Tetragonal Th2SiGeTe2 from first principles

Th2SiGeTe2 was derived from ThSiTe (I4/mmm) by making a 1 + 1 superlattice of Si and Ge (001) planes (on the ordered crystal's own axes).

Our DFT code relaxed the cell in r2SCAN, with our DFT code's soft PAW datasets, plane waves to 500 eV, Gaussian smearing of 0.1 eV. A copy was also relaxed with PBEsol (our DFT code) and the machine-learned potential SevenNet-0.

Computing times, on virtual CPUs of a shared Intel Xeon (Granite Rapids) server
Method | k-points | One run
r2SCAN (our DFT code) | 6×6×1 | 94 s on 1 CPU
r2SCAN (VASP) | 6×6×1 | not given
PBEsol (our DFT code) | 6×6×1 | 51 s on 1 CPU
HSE06 (our DFT code) | 3×3×1 | 2.5 min on 2 CPUs
SevenNet-0 | n/a | under 1 s on 1 CPU
One run is the wall time to compute the 12-atom cell from scratch, at fixed geometry with those k-points, plus any analysis of its bands, orbitals and charges, which differs between methods.

A machine-learned potential finds that this structure, once disturbed, distorts and gains at least 9 meV per atom.

Property | Method and value
Formation energy (eV/atom) | r2SCAN gives −1.082, PBEsol gives −0.980, SevenNet-0 gives −0.973
Volume per atom (Å³) | r2SCAN gives 27.14, PBEsol gives 25.94, SevenNet-0 gives 27.10
Bulk modulus (GPa) | PBEsol gives 85, SevenNet-0 gives 73
Shear modulus (GPa) | PBEsol gives 50, SevenNet-0 gives 29
Debye temperature from elasticity (K) | PBEsol gives 268, SevenNet-0 gives 207

It has no band gap in r2SCAN.

At 0 K, PBEsol finds it unstable, with imaginary vibration at the zone centre (down to 138i cm⁻¹).

The crystal is tetragonal, P4/mmm (No. 123), with a = 4.192 Å, c = 18.536 Å. Its sites are Ge 2f (0, 1/2, 0); Si 2e (0, 1/2, 1/2); Te 2g (0, 0, 0.3120), 2h (1/2, 1/2, 0.1896); Th 2g (0, 0, 0.1225), 2h (1/2, 1/2, 0.3796).